Computed properties of NbVB (I4/mmm)

The starting structure is a calculated one from the Alexandria database (agm002026924).

We optimised the atoms and lattice with plane-wave r2SCAN in our DFT code, keeping the symmetry. We then ran the hybrid HSE06 (our DFT code) on the result. For comparison we relaxed it with PBEsol (Quantum ESPRESSO) and rVV10+SOC (our DFT code).

Computing times, on virtual CPUs of a shared AMD EPYC server
Method | k-points | One run
r2SCAN (our DFT code) | 10×10×10 | 30 s on 1 CPU
r2SCAN (VASP) | 10×10×10 | not given
PBEsol (Quantum ESPRESSO) | 10×10×10 | not given
rVV10+SOC (our DFT code) | 10×10×10 | 61 s on 2 CPUs
MGGAC (VASP) | 10×10×10 | not given
r2SCAN+D3(BJ) (our DFT code) | 10×10×10 | 20 s on 1 CPU
HSE06 (our DFT code) | 10×10×10 | 29 s on 8 CPUs
One run is the wall time to compute the 6-atom cell from scratch, at fixed geometry with those k-points, plus any analysis of its bands, orbitals and charges, which differs between methods.

HSE06 tends to make a metal's bands too wide and its moments too large, so a GGA is often nearer to measurement. The density of states is a broadened average over interpolated bands, and can be 20% or more from the value at the Fermi level itself.

Formation energy (eV/atom): r2SCAN gives −0.624, PBEsol gives −0.597, rVV10+SOC gives −0.512
Volume per atom (Å³): r2SCAN gives 12.04, PBEsol gives 11.80, rVV10+SOC gives 12.29
Bulk modulus (GPa): PBEsol gives 250, rVV10+SOC gives 232
Density of states at E_F (states/eV per atom): r2SCAN gives 0.44, HSE06 gives 0.36, PBEsol gives 0.46, rVV10+SOC gives 0.48
Shear modulus (GPa): PBEsol gives 136, rVV10+SOC gives 131
Debye temperature from elasticity (K): PBEsol gives 631, rVV10+SOC gives 622
Highest phonon at Γ (cm⁻¹): PBEsol gives 556, rVV10+SOC gives 536

It has no band gap in r2SCAN, and the states at the Fermi level are mainly V d and Nb d. It has none in HSE06 either.

At 0 K, PBEsol finds no imaginary vibration at the zone centre.

The crystal is tetragonal (I4/mmm). Its primitive cell in fractional coordinates:
a, b, c = 3.319, 3.319, 6.966 Å; α, β, γ = 76.22°, 103.78°, 90°
B 0.6294 0.3706 0.2588
B 0.3706 0.6294 0.7412
V 0 0.5 0
V 0.5 0 0
Nb 0.8207 0.1793 0.6413
Nb 0.1793 0.8207 0.3587